Relaxed structures: TaWS2Se2

Biaxial strain was applied to TaWS2Se2 in the (0001) plane. Positive strain is tensile. The atoms and the rest of the lattice relaxed, so that the only stress is the imposed one.

TaWS2Se2 (P3m1), relaxed in LDA (VASP):
{"group": "P3m1", "cell": {"a": 3.264, "c": 12.364}, "sites": [["S", "1a", 0, 0, 0.3813], ["S", "1b", "1/3", "2/3", 0.6153], ["Se", "1a", 0, 0, 0.1242], ["Se", "1b", "1/3", "2/3", 0.8797], ["Ta", "1a", 0, 0, 0.7393], ["W", "1b", "1/3", "2/3", 0.2601]]}

TaWS2Se2 (P3m1), -1.5% biaxial strain in the (0001) plane, relaxed in r2SCAN+rVV10 (our DFT code):
{"group": "P3m1", "cell": {"a": 3.261, "c": 12.784}, "sites": [["S", "1a", 0, 0, 0.3792], ["S", "1b", "1/3", "2/3", 0.6177], ["Se", "1a", 0, 0, 0.1283], ["Se", "1b", "1/3", "2/3", 0.8753], ["Ta", "1a", 0, 0, 0.7388], ["W", "1b", "1/3", "2/3", 0.2606]]}

TaWS2Se2 (P3m1), -1.5% biaxial strain in the (0001) plane, relaxed in rVV10 (our DFT code):
{"group": "P3m1", "cell": {"a": 3.307, "c": 12.822}, "sites": [["S", "1a", 0, 0, 0.3809], ["S", "1b", "1/3", "2/3", 0.6161], ["Se", "1a", 0, 0, 0.1265], ["Se", "1b", "1/3", "2/3", 0.8771], ["Ta", "1a", 0, 0, 0.7383], ["W", "1b", "1/3", "2/3", 0.2611]]}

TaWS2Se2 (P3m1), -0.75% biaxial strain in the (0001) plane, relaxed in r2SCAN+rVV10 (our DFT code):
{"group": "P3m1", "cell": {"a": 3.286, "c": 12.749}, "sites": [["S", "1a", 0, 0, 0.3785], ["S", "1b", "1/3", "2/3", 0.6184], ["Se", "1a", 0, 0, 0.1283], ["Se", "1b", "1/3", "2/3", 0.8753], ["Ta", "1a", 0, 0, 0.7391], ["W", "1b", "1/3", "2/3", 0.2603]]}

TaWS2Se2 (P3m1), -0.75% biaxial strain in the (0001) plane, relaxed in rVV10 (our DFT code):
{"group": "P3m1", "cell": {"a": 3.332, "c": 12.78}, "sites": [["S", "1a", 0, 0, 0.3805], ["S", "1b", "1/3", "2/3", 0.6165], ["Se", "1a", 0, 0, 0.1267], ["Se", "1b", "1/3", "2/3", 0.8769], ["Ta", "1a", 0, 0, 0.7383], ["W", "1b", "1/3", "2/3", 0.261]]}

TaWS2Se2 (P3m1), +0.75% biaxial strain in the (0001) plane, relaxed in r2SCAN+rVV10 (our DFT code):
{"group": "P3m1", "cell": {"a": 3.336, "c": 12.681}, "sites": [["S", "1a", 0, 0, 0.3777], ["S", "1b", "1/3", "2/3", 0.6194], ["Se", "1a", 0, 0, 0.1288], ["Se", "1b", "1/3", "2/3", 0.8749], ["Ta", "1a", 0, 0, 0.7392], ["W", "1b", "1/3", "2/3", 0.2601]]}

TaWS2Se2 (P3m1), +0.75% biaxial strain in the (0001) plane, relaxed in rVV10 (our DFT code):
{"group": "P3m1", "cell": {"a": 3.382, "c": 12.699}, "sites": [["S", "1a", 0, 0, 0.3797], ["S", "1b", "1/3", "2/3", 0.6174], ["Se", "1a", 0, 0, 0.1271], ["Se", "1b", "1/3", "2/3", 0.8766], ["Ta", "1a", 0, 0, 0.7384], ["W", "1b", "1/3", "2/3", 0.2608]]}

TaWS2Se2 (P3m1), +1.5% biaxial strain in the (0001) plane, relaxed in r2SCAN+rVV10 (our DFT code):
{"group": "P3m1", "cell": {"a": 3.361, "c": 12.648}, "sites": [["S", "1a", 0, 0, 0.3773], ["S", "1b", "1/3", "2/3", 0.6198], ["Se", "1a", 0, 0, 0.129], ["Se", "1b", "1/3", "2/3", 0.8747], ["Ta", "1a", 0, 0, 0.7392], ["W", "1b", "1/3", "2/3", 0.26]]}

TaWS2Se2 (P3m1), +1.5% biaxial strain in the (0001) plane, relaxed in rVV10 (our DFT code):
{"group": "P3m1", "cell": {"a": 3.407, "c": 12.661}, "sites": [["S", "1a", 0, 0, 0.3793], ["S", "1b", "1/3", "2/3", 0.6178], ["Se", "1a", 0, 0, 0.1272], ["Se", "1b", "1/3", "2/3", 0.8764], ["Ta", "1a", 0, 0, 0.7384], ["W", "1b", "1/3", "2/3", 0.2608]]}

TaWS2Se2 (P3m1), +1.5% biaxial strain in the (0001) plane, relaxed in LDA (VASP):
{"group": "P3m1", "cell": {"a": 3.313, "c": 12.3}, "sites": [["S", "1a", 0, 0, 0.3802], ["S", "1b", "1/3", "2/3", 0.6165], ["Se", "1a", 0, 0, 0.1247], ["Se", "1b", "1/3", "2/3", 0.8792], ["Ta", "1a", 0, 0, 0.7395], ["W", "1b", "1/3", "2/3", 0.2598]]}

TaWS2Se2 (P3m1), +1.5% biaxial strain in the (0001) plane, other dimensions held, relaxed in r2SCAN+rVV10 (our DFT code):
{"group": "P3m1", "cell": {"a": 3.361, "c": 12.713}, "sites": [["S", "1a", 0, 0, 0.3768], ["S", "1b", "1/3", "2/3", 0.6203], ["Se", "1a", 0, 0, 0.1297], ["Se", "1b", "1/3", "2/3", 0.874], ["Ta", "1a", 0, 0, 0.7391], ["W", "1b", "1/3", "2/3", 0.2601]]}

TaWS2Se2 (P3m1), +1.5% biaxial strain in the (0001) plane, other dimensions held, relaxed in rVV10 (our DFT code):
{"group": "P3m1", "cell": {"a": 3.407, "c": 12.763}, "sites": [["S", "1a", 0, 0, 0.3785], ["S", "1b", "1/3", "2/3", 0.6186], ["Se", "1a", 0, 0, 0.1282], ["Se", "1b", "1/3", "2/3", 0.8754], ["Ta", "1a", 0, 0, 0.7384], ["W", "1b", "1/3", "2/3", 0.2608]]}
